Crystal record: TiCr5Se6 (P-31m)

This crystal was built from TiSe (P63/mmc) by replacing 83.3% of the Ti by Cr in an ordered pattern.

Our DFT code relaxed the cell in PBEsol, with our DFT code's soft PAW datasets, plane waves to 420 eV, Gaussian smearing of 0.1 eV. A copy was also relaxed with the machine-learned potential MACE-MPA-0.

Computing times, on virtual CPUs of a shared AMD EPYC server
Method | k-points | One run
PBEsol (our DFT code) | 7×7×5 | 86 s on 1 CPU
r2SCAN (our DFT code) | 7×7×5 | 50 s on 2 CPUs
HSE06 (VASP) | 4×4×3 | not given
MACE-MPA-0 | n/a | under 1 s on 1 CPU
PBEsol+DMFT (w2dynamics) | 6×6×6 | not given
One run is the wall time to compute the 12-atom cell from scratch, at fixed geometry with those k-points, plus any analysis of its bands, orbitals and charges, which differs between methods. DMFT's k-points and times are for primitive cells, which can have fewer atoms, and one run covers its bands and all the iterations of its loop.

The cell's proportions changed by 24% as it relaxed. Bulk TiCr5Se6 was computed with parallel spins. At its relaxed geometry under PBEsol, the lower of two antiparallel starts ends within 15 meV per magnetic atom, so the true order is left open.

Property | Method and value
Formation energy (eV/atom) | MACE-MPA-0 gives −0.402
Volume per atom (Å³) | MACE-MPA-0 gives 18.97
Bulk modulus (GPa) | MACE-MPA-0 gives 58

The hybrid HSE06 in our DFT code has no result, as its electronic state failed the program's own checks. Dynamical mean-field theory (PBEsol+DMFT in w2dynamics; U = 4.5 eV and J = 0.7 eV on Cr d; U = 3.7 eV and J = 0.57 eV on Ti d; a static U of 3 eV on Se p) describes the paramagnet at 600 K. Such results depend on U and J, and some true Mott insulators stay metals. The paramagnet is a bad metal, in which d electrons of Cr scatter too strongly to form quasiparticles, so it has no mass enhancement. It has unscreened d moments of up to 3.8 μB.

At 0 K, PBEsol finds no imaginary vibration at the zone centre, though r2SCAN in our DFT code finds it unstable, with imaginary vibration at the zone centre (down to 56i cm⁻¹).

The crystal is trigonal (P-31m). Its primitive cell in fractional coordinates:
a, b, c = 6.326, 6.326, 5.919 Å; α, β, γ = 90°, 90°, 120°
Cr 0 0 0
Cr 0.3333 0.6667 0
Cr 0.6667 0.3333 0
Cr 0 0 0.5
Cr 0.3333 0.6667 0.5
Ti 0.6667 0.3333 0.5
Se 0.3294 0.9961 0.2463
Se 0.6667 0.6706 0.2463
Se 0.0039 0.3333 0.2463
Se 0.0039 0.6706 0.7537
Se 0.3294 0.3333 0.7537
Se 0.6667 0.9961 0.7537